Relaxed structures: RbScS2

The outermost plane of Rb on both faces of a (11-20) film of RbScS2 was replaced by Na, K or Cs. The film has 20 atoms in its cell. They relaxed, at the in-plane lattice that an earlier step gave it.

A (11-20) film of RbScS2, about 10 Å thick, relaxed in PBEsol:
20
Lattice="7.7997 0.0001 0 -1.8559 6.323 0 0 0 20.6132" pbc="T T F"
Rb -0.928 3.162 5.993
S 2.11 1.565 6.42
S 3.834 4.758 6.42
Sc 3.9 0 6.905
Rb 0 0 8.287
Sc 2.972 3.162 8.281
S 4.982 1.521 8.452
S 0.962 4.802 8.452
Sc 3.9 0 10.307
S 1.993 1.721 10.307
Rb -0.928 3.162 10.307
S 3.95 4.602 10.307
S 4.982 1.521 12.161
S 0.962 4.802 12.161
Rb 0 0 12.326
Sc 2.972 3.162 12.332
Sc 3.9 0 13.708
S 2.11 1.565 14.193
S 3.834 4.758 14.193
Rb -0.928 3.162 14.62

A (11-20) film of RbScS2, about 10 Å thick, with Na for the outermost Rb, relaxed in PBEsol:
20
Lattice="7.7997 0.0001 0 -1.8559 6.323 0 0 0 21.623" pbc="T T F"
S 2.071 1.572 6.977
S 3.873 4.751 6.977
Na -0.928 3.162 7.06
Sc 3.9 0 7.37
Rb 0 0 8.812
Sc 2.972 3.162 8.77
S 5.002 1.529 8.921
S 0.942 4.794 8.921
Sc 3.9 0 10.812
S 2.015 1.712 10.812
Rb -0.928 3.162 10.812
S 3.929 4.611 10.812
S 5.002 1.529 12.702
S 0.942 4.794 12.702
Rb 0 0 12.811
Sc 2.972 3.162 12.853
Sc 3.9 0 14.253
S 2.071 1.572 14.646
Na -0.928 3.162 14.563
S 3.873 4.751 14.646

A (11-20) film of RbScS2, about 10 Å thick, with K for the outermost Rb, relaxed in PBEsol:
20
Lattice="7.7997 0.0001 0 -1.8559 6.323 0 0 0 21.623" pbc="T T F"
K -0.928 3.162 6.666
S 2.095 1.567 6.941
S 3.849 4.756 6.941
Sc 3.9 0 7.398
Rb 0 0 8.802
Sc 2.972 3.162 8.782
S 4.986 1.521 8.948
S 0.958 4.802 8.948
Sc 3.9 0 10.812
S 1.998 1.72 10.812
Rb -0.928 3.162 10.812
S 3.945 4.603 10.812
S 4.986 1.521 12.675
S 0.958 4.802 12.675
Rb 0 0 12.821
Sc 2.972 3.162 12.841
Sc 3.9 0 14.225
S 2.095 1.567 14.682
S 3.849 4.756 14.682
K -0.928 3.162 14.957

A (11-20) film of RbScS2, about 10 Å thick, with Cs for the outermost Rb, relaxed in PBEsol:
20
Lattice="7.7997 0.0001 0 -1.8559 6.323 0 0 0 21.623" pbc="T T F"
Cs -0.928 3.162 6.29
S 2.129 1.564 6.908
S 3.815 4.759 6.908
Sc 3.9 0 7.424
Rb 0 0 8.777
Sc 2.972 3.162 8.791
S 4.979 1.523 8.966
S 0.965 4.8 8.966
Sc 3.9 0 10.812
S 1.988 1.722 10.812
Rb -0.928 3.162 10.812
S 3.955 4.602 10.812
S 4.979 1.523 12.657
S 0.965 4.8 12.657
Rb 0 0 12.846
Sc 2.972 3.162 12.832
Sc 3.9 0 14.2
S 2.129 1.564 14.715
S 3.815 4.759 14.715
Cs -0.928 3.162 15.333
